Relaxed structures: WSe2

In strained WSe2, one Se atom in 16 was replaced by Cl, As or Bi. All runs used one cell of 24 atoms, in which the atoms and the lattice normal to the strained plane relaxed.

WSe2 (P63/mmc), under -0.5% of biaxial strain in the (0001) plane, relaxed in PBE+D3(BJ):
{"group": "P6_3/mmc", "cell": {"a": 3.264, "c": 12.81}, "sites": [["Se", "4f", "1/3", "2/3", 0.1181], ["W", "2d", "1/3", "2/3", 0.75]]}

Cl substituting for Se in WSe2 (P63/mmc), under -0.5% of biaxial strain in the (0001) plane, 1 in 16, spin-polarized, relaxed in PBE+D3(BJ):
{"group": "P3m1", "cell": {"a": 6.529, "c": 12.769}, "sites": [["Cl", "1a", 0, 0, 0.879], ["Se", "1a", 0, 0, 0.6171], ["Se", "1c", "2/3", "1/3", 0.1173], ["Se", "1c", "2/3", "1/3", 0.3823], ["Se", "3d", 0.0028, 0.5014, 0.6178], ["Se", "3d", 0.1665, 0.3329, 0.1172], ["Se", "3d", 0.1667, 0.3335, 0.3823], ["Se", "3d", 0.5004, 0.0007, 0.8839], ["W", "1a", 0, 0, 0.2499], ["W", "1c", "2/3", "1/3", 0.7505], ["W", "3d", 0.1665, 0.3331, 0.7504], ["W", "3d", 0.5, 0, 0.2497]]}

As substituting for Se in WSe2 (P63/mmc), under -0.5% of biaxial strain in the (0001) plane, 1 in 16, spin-polarized, relaxed in PBE+D3(BJ):
{"group": "P3m1", "cell": {"a": 6.529, "c": 12.666}, "sites": [["As", "1a", 0, 0, 0.8875], ["Se", "1a", 0, 0, 0.6182], ["Se", "1c", "2/3", "1/3", 0.1147], ["Se", "1c", "2/3", "1/3", 0.3811], ["Se", "3d", 0.0008, 0.5004, 0.8846], ["Se", "3d", 0.166, 0.3319, 0.1143], ["Se", "3d", 0.1668, 0.3336, 0.3814], ["Se", "3d", 0.5006, 0.0011, 0.6191], ["W", "1a", 0, 0, 0.248], ["W", "1c", "2/3", "1/3", 0.7525], ["W", "3d", 0.0004, 0.5002, 0.2475], ["W", "3d", 0.1652, 0.3305, 0.7524]]}

Bi substituting for Se in WSe2 (P63/mmc), under -0.5% of biaxial strain in the (0001) plane, 1 in 16, relaxed in PBE+D3(BJ):
{"group": "P3m1", "cell": {"a": 6.529, "c": 13.066}, "sites": [["Bi", "1a", 0, 0, 0.9095], ["Se", "1a", 0, 0, 0.6132], ["Se", "1c", "2/3", "1/3", 0.1235], ["Se", "1c", "2/3", "1/3", 0.3839], ["Se", "3d", 0.0005, 0.5002, 0.6142], ["Se", "3d", 0.1664, 0.3327, 0.383], ["Se", "3d", 0.168, 0.3359, 0.1246], ["Se", "3d", 0.5005, 0.0009, 0.8726], ["W", "1a", 0, 0, 0.253], ["W", "1c", "2/3", "1/3", 0.7439], ["W", "3d", 0.1646, 0.3291, 0.7425], ["W", "3d", 0.5006, 0.0012, 0.2541]]}
